Relaxed structures: Al4Hf2NbC6

In Al4Hf2NbC6, one Hf atom in 8 was replaced by V, Zr or W. All runs used one cell of 52 atoms, in which the atoms and the lattice relaxed.

Al4Hf2NbC6 (R-3m), relaxed in r2SCAN:
{"group": "R-3m", "cell": {"a": 3.289, "c": 48.584}, "sites": [["Al", "6c", 0, 0, 0.1477], ["Al", "6c", 0, 0, 0.2324], ["C", "6c", 0, 0, 0.082], ["C", "6c", 0, 0, 0.1926], ["C", "6c", 0, 0, 0.3069], ["Hf", "6c", 0, 0, 0.3867], ["Nb", "3a", 0, 0, 0]]}

Al4Hf2NbC6 (R-3m), relaxed in PBEsol:
{"group": "R-3m", "cell": {"a": 3.279, "c": 48.357}, "sites": [["Al", "6c", 0, 0, 0.1475], ["Al", "6c", 0, 0, 0.2329], ["C", "6c", 0, 0, 0.0816], ["C", "6c", 0, 0, 0.1928], ["C", "6c", 0, 0, 0.3072], ["Hf", "6c", 0, 0, 0.3863], ["Nb", "3a", 0, 0, 0]]}

Al4Hf2NbC6 (R-3m), relaxed in HSE06:
{"group": "R-3m", "cell": {"a": 3.281, "c": 48.549}, "sites": [["Al", "6c", 0, 0, 0.1477], ["Al", "6c", 0, 0, 0.2323], ["C", "6c", 0, 0, 0.0818], ["C", "6c", 0, 0, 0.1927], ["C", "6c", 0, 0, 0.3072], ["Hf", "6c", 0, 0, 0.3868], ["Nb", "3a", 0, 0, 0]]}

V substituting for Hf in Al4Hf2NbC6 (R-3m), 1 in 8, relaxed in r2SCAN:
{"group": "R3m", "cell": {"a": 6.559, "c": 48.367}, "sites": [["Al", "3a", 0, 0, 0.1476], ["Al", "3a", 0, 0, 0.2327], ["Al", "3a", 0, 0, 0.7675], ["Al", "3a", 0, 0, 0.8532], ["Al", "9b", 0.0078, 0.5039, 0.233], ["Al", "9b", 0.1668, 0.3335, 0.1858], ["Al", "9b", 0.1668, 0.3336, 0.1009], ["Al", "9b", 0.167, 0.3339, 0.4812], ["C", "3a", 0, 0, 0.0817], ["C", "3a", 0, 0, 0.193], ["C", "3a", 0, 0, 0.3065], ["C", "3a", 0, 0, 0.6927], ["C", "3a", 0, 0, 0.8074], ["C", "3a", 0, 0, 0.9181], ["C", "9b", 0.0001, 0.5001, 0.0818], ["C", "9b", 0.0005, 0.5003, 0.6925], ["C", "9b", 0.0007, 0.5003, 0.193], ["C", "9b", 0.011, 0.5055, 0.3061], ["C", "9b", 0.1667, 0.3334, 0.1408], ["C", "9b", 0.1683, 0.3367, 0.252], ["Hf", "3a", 0, 0, 0.3864], ["Hf", "9b", 0.1667, 0.3335, 0.7197], ["Hf", "9b", 0.1678, 0.3356, 0.946], ["Nb", "3a", 0, 0, 0.9987], ["Nb", "9b", 0.1676, 0.3353, 0.3328], ["V", "3a", 0, 0, 0.6175]]}

V substituting for Hf in Al4Hf2NbC6 (R-3m), 1 in 8, relaxed in PBEsol:
{"group": "R3m", "cell": {"a": 6.539, "c": 48.137}, "sites": [["Al", "3a", 0, 0, 0.1465], ["Al", "3a", 0, 0, 0.233], ["Al", "3a", 0, 0, 0.7667], ["Al", "3a", 0, 0, 0.8526], ["Al", "9b", 0, 0.5, 0.1473], ["Al", "9b", 0.0002, 0.5001, 0.233], ["Al", "9b", 0.0005, 0.5003, 0.8523], ["Al", "9b", 0.1703, 0.3405, 0.0998], ["C", "3a", 0, 0, 0.0816], ["C", "3a", 0, 0, 0.1927], ["C", "3a", 0, 0, 0.3075], ["C", "3a", 0, 0, 0.6933], ["C", "3a", 0, 0, 0.8067], ["C", "3a", 0, 0, 0.9187], ["C", "9b", 0.0001, 0.5, 0.1927], ["C", "9b", 0.0044, 0.5022, 0.0808], ["C", "9b", 0.1667, 0.3335, 0.252], ["C", "9b", 0.167, 0.334, 0.6411], ["C", "9b", 0.167, 0.334, 0.1402], ["C", "9b", 0.1721, 0.3441, 0.0271], ["Hf", "3a", 0, 0, 0.6141], ["Hf", "9b", 0, 0.5, 0.6141], ["Hf", "9b", 0.002, 0.501, 0.3868], ["Nb", "3a", 0, 0, 0.0012], ["Nb", "9b", 0.0022, 0.5011, 0.0006], ["V", "3a", 0, 0, 0.3825]]}

V substituting for Hf in Al4Hf2NbC6 (R-3m), 1 in 8, relaxed in HSE06:
{"group": "R3m", "cell": {"a": 6.541, "c": 48.313}, "sites": [["Al", "3a", 0, 0, 0.1476], ["Al", "3a", 0, 0, 0.2326], ["Al", "3a", 0, 0, 0.7677], ["Al", "3a", 0, 0, 0.8533], ["Al", "9b", 0.008, 0.504, 0.2329], ["Al", "9b", 0.1668, 0.3336, 0.1859], ["Al", "9b", 0.1668, 0.3337, 0.101], ["Al", "9b", 0.167, 0.334, 0.4812], ["C", "3a", 0, 0, 0.0814], ["C", "3a", 0, 0, 0.1932], ["C", "3a", 0, 0, 0.3068], ["C", "3a", 0, 0, 0.6924], ["C", "3a", 0, 0, 0.8074], ["C", "3a", 0, 0, 0.9183], ["C", "9b", 0.0001, 0.5, 0.0815], ["C", "9b", 0.0005, 0.5002, 0.6922], ["C", "9b", 0.0007, 0.5003, 0.1931], ["C", "9b", 0.0138, 0.5069, 0.3062], ["C", "9b", 0.1667, 0.3334, 0.1407], ["C", "9b", 0.169, 0.3381, 0.2524], ["Hf", "3a", 0, 0, 0.3864], ["Hf", "9b", 0.1668, 0.3336, 0.7197], ["Hf", "9b", 0.1678, 0.3355, 0.9459], ["Nb", "3a", 0, 0, 0.9986], ["Nb", "9b", 0.1674, 0.3347, 0.3328], ["V", "3a", 0, 0, 0.6179]]}

Zr substituting for Hf in Al4Hf2NbC6 (R-3m), 1 in 8, relaxed in r2SCAN:
{"group": "R3m", "cell": {"a": 6.582, "c": 48.606}, "sites": [["Al", "3a", 0, 0, 0.1477], ["Al", "3a", 0, 0, 0.2324], ["Al", "3a", 0, 0, 0.7678], ["Al", "3a", 0, 0, 0.8523], ["Al", "9b", 0.0001, 0.5, 0.1477], ["Al", "9b", 0.0001, 0.5001, 0.7676], ["Al", "9b", 0.1667, 0.3334, 0.5657], ["Al", "9b", 0.1667, 0.3334, 0.1857], ["C", "3a", 0, 0, 0.082], ["C", "3a", 0, 0, 0.1926], ["C", "3a", 0, 0, 0.3069], ["C", "3a", 0, 0, 0.693], ["C", "3a", 0, 0, 0.8076], ["C", "3a", 0, 0, 0.918], ["C", "9b", 0, 0.5, 0.8074], ["C", "9b", 0, 0.5, 0.1926], ["C", "9b", 0.0001, 0.5, 0.918], ["C", "9b", 0.0004, 0.5002, 0.3069], ["C", "9b", 0.0023, 0.5012, 0.6928], ["C", "9b", 0.1676, 0.3352, 0.4155], ["Hf", "3a", 0, 0, 0.6132], ["Hf", "9b", 0, 0.5, 0.6133], ["Hf", "9b", 0.0001, 0.5001, 0.3868], ["Nb", "3a", 0, 0, 0], ["Nb", "9b", 0.1669, 0.3338, 0.3333], ["Zr", "3a", 0, 0, 0.3866]]}

Zr substituting for Hf in Al4Hf2NbC6 (R-3m), 1 in 8, relaxed in PBEsol:
{"group": "R3m", "cell": {"a": 6.562, "c": 48.373}, "sites": [["Al", "3a", 0, 0, 0.1475], ["Al", "3a", 0, 0, 0.2327], ["Al", "3a", 0, 0, 0.7671], ["Al", "3a", 0, 0, 0.8525], ["Al", "9b", 0, 0.5, 0.1474], ["Al", "9b", 0, 0.5, 0.7671], ["Al", "9b", 0.1667, 0.3334, 0.5662], ["Al", "9b", 0.1667, 0.3334, 0.1859], ["C", "3a", 0, 0, 0.0816], ["C", "3a", 0, 0, 0.1926], ["C", "3a", 0, 0, 0.3072], ["C", "3a", 0, 0, 0.6929], ["C", "3a", 0, 0, 0.8072], ["C", "3a", 0, 0, 0.9184], ["C", "9b", 0.0017, 0.5009, 0.9182], ["C", "9b", 0.1667, 0.3334, 0.5261], ["C", "9b", 0.1667, 0.3334, 0.1405], ["C", "9b", 0.1667, 0.3334, 0.4149], ["C", "9b", 0.1668, 0.3337, 0.0262], ["C", "9b", 0.1677, 0.3354, 0.6407], ["Hf", "3a", 0, 0, 0.3863], ["Hf", "9b", 0, 0.5, 0.3863], ["Hf", "9b", 0.1667, 0.3334, 0.947], ["Nb", "3a", 0, 0, 0], ["Nb", "9b", 0.0004, 0.5002, 0.0001], ["Zr", "3a", 0, 0, 0.6138]]}

Zr substituting for Hf in Al4Hf2NbC6 (R-3m), 1 in 8, relaxed in HSE06:
{"group": "R3m", "cell": {"a": 6.566, "c": 48.562}, "sites": [["Al", "3a", 0, 0, 0.1477], ["Al", "3a", 0, 0, 0.2321], ["Al", "3a", 0, 0, 0.7677], ["Al", "3a", 0, 0, 0.8523], ["Al", "9b", 0, 0.5, 0.1477], ["Al", "9b", 0.0001, 0.5, 0.2323], ["Al", "9b", 0.1667, 0.3334, 0.1856], ["Al", "9b", 0.1667, 0.3334, 0.1011], ["C", "3a", 0, 0, 0.0818], ["C", "3a", 0, 0, 0.1925], ["C", "3a", 0, 0, 0.3073], ["C", "3a", 0, 0, 0.6928], ["C", "3a", 0, 0, 0.8073], ["C", "3a", 0, 0, 0.9182], ["C", "9b", 0.0014, 0.5007, 0.9181], ["C", "9b", 0.1667, 0.3333, 0.526], ["C", "9b", 0.1667, 0.3334, 0.1407], ["C", "9b", 0.1667, 0.3334, 0.4151], ["C", "9b", 0.1668, 0.3337, 0.0262], ["C", "9b", 0.1674, 0.3348, 0.6407], ["Hf", "3a", 0, 0, 0.3868], ["Hf", "9b", 0.1667, 0.3334, 0.9465], ["Hf", "9b", 0.1667, 0.3334, 0.7201], ["Nb", "3a", 0, 0, 0], ["Nb", "9b", 0.0003, 0.5002, 0], ["Zr", "3a", 0, 0, 0.6133]]}

W substituting for Hf in Al4Hf2NbC6 (R-3m), 1 in 8, relaxed in r2SCAN:
{"group": "R3m", "cell": {"a": 6.566, "c": 48.38}, "sites": [["Al", "3a", 0, 0, 0.1474], ["Al", "3a", 0, 0, 0.2328], ["Al", "3a", 0, 0, 0.7675], ["Al", "3a", 0, 0, 0.8528], ["Al", "9b", 0, 0.5, 0.8523], ["Al", "9b", 0.0001, 0.5, 0.7675], ["Al", "9b", 0.004, 0.502, 0.2327], ["Al", "9b", 0.1668, 0.3336, 0.481], ["C", "3a", 0, 0, 0.0818], ["C", "3a", 0, 0, 0.1933], ["C", "3a", 0, 0, 0.3065], ["C", "3a", 0, 0, 0.6928], ["C", "3a", 0, 0, 0.8074], ["C", "3a", 0, 0, 0.918], ["C", "9b", 0.0001, 0.5001, 0.0818], ["C", "9b", 0.0001, 0.5001, 0.8074], ["C", "9b", 0.0005, 0.5003, 0.1929], ["C", "9b", 0.0065, 0.5033, 0.3063], ["C", "9b", 0.1667, 0.3333, 0.026], ["C", "9b", 0.1698, 0.3396, 0.2521], ["Hf", "3a", 0, 0, 0.3865], ["Hf", "9b", 0.1667, 0.3334, 0.7197], ["Hf", "9b", 0.1678, 0.3356, 0.9464], ["Nb", "3a", 0, 0, 0.9984], ["Nb", "9b", 0.1672, 0.3345, 0.333], ["W", "3a", 0, 0, 0.6174]]}

W substituting for Hf in Al4Hf2NbC6 (R-3m), 1 in 8, relaxed in PBEsol:
{"group": "R3m", "cell": {"a": 6.546, "c": 48.167}, "sites": [["Al", "3a", 0, 0, 0.1471], ["Al", "3a", 0, 0, 0.2335], ["Al", "3a", 0, 0, 0.767], ["Al", "3a", 0, 0, 0.853], ["Al", "9b", 0.0001, 0.5, 0.767], ["Al", "9b", 0.0002, 0.5001, 0.8525], ["Al", "9b", 0.0033, 0.5017, 0.2332], ["Al", "9b", 0.1668, 0.3335, 0.4808], ["C", "3a", 0, 0, 0.0814], ["C", "3a", 0, 0, 0.1936], ["C", "3a", 0, 0, 0.3068], ["C", "3a", 0, 0, 0.6926], ["C", "3a", 0, 0, 0.8073], ["C", "3a", 0, 0, 0.9184], ["C", "9b", 0.0001, 0.5001, 0.0814], ["C", "9b", 0.0001, 0.5001, 0.8073], ["C", "9b", 0.0002, 0.5001, 0.6924], ["C", "9b", 0.0006, 0.5003, 0.193], ["C", "9b", 0.0062, 0.5031, 0.3066], ["C", "9b", 0.1703, 0.3405, 0.2526], ["Hf", "3a", 0, 0, 0.386], ["Hf", "9b", 0, 0.5, 0.3859], ["Hf", "9b", 0.1676, 0.3353, 0.9469], ["Nb", "3a", 0, 0, 0.9986], ["Nb", "9b", 0.1675, 0.3349, 0.3329], ["W", "3a", 0, 0, 0.6173]]}

W substituting for Hf in Al4Hf2NbC6 (R-3m), 1 in 8, relaxed in HSE06:
{"group": "R3m", "cell": {"a": 6.549, "c": 48.317}, "sites": [["Al", "3a", 0, 0, 0.1474], ["Al", "3a", 0, 0, 0.2328], ["Al", "3a", 0, 0, 0.7676], ["Al", "3a", 0, 0, 0.8528], ["Al", "9b", 0.0001, 0.5001, 0.7676], ["Al", "9b", 0.0038, 0.5019, 0.2326], ["Al", "9b", 0.1667, 0.3334, 0.1857], ["Al", "9b", 0.1668, 0.3337, 0.481], ["C", "3a", 0, 0, 0.0815], ["C", "3a", 0, 0, 0.1934], ["C", "3a", 0, 0, 0.3067], ["C", "3a", 0, 0, 0.6926], ["C", "3a", 0, 0, 0.8074], ["C", "3a", 0, 0, 0.9183], ["C", "9b", 0.0001, 0.5001, 0.8074], ["C", "9b", 0.0002, 0.5001, 0.0816], ["C", "9b", 0.0005, 0.5003, 0.1929], ["C", "9b", 0.0074, 0.5037, 0.3066], ["C", "9b", 0.1667, 0.3334, 0.0257], ["C", "9b", 0.1704, 0.3409, 0.2525], ["Hf", "3a", 0, 0, 0.3865], ["Hf", "9b", 0.1667, 0.3333, 0.7197], ["Hf", "9b", 0.1677, 0.3355, 0.9464], ["Nb", "3a", 0, 0, 0.9983], ["Nb", "9b", 0.1671, 0.3342, 0.333], ["W", "3a", 0, 0, 0.6173]]}
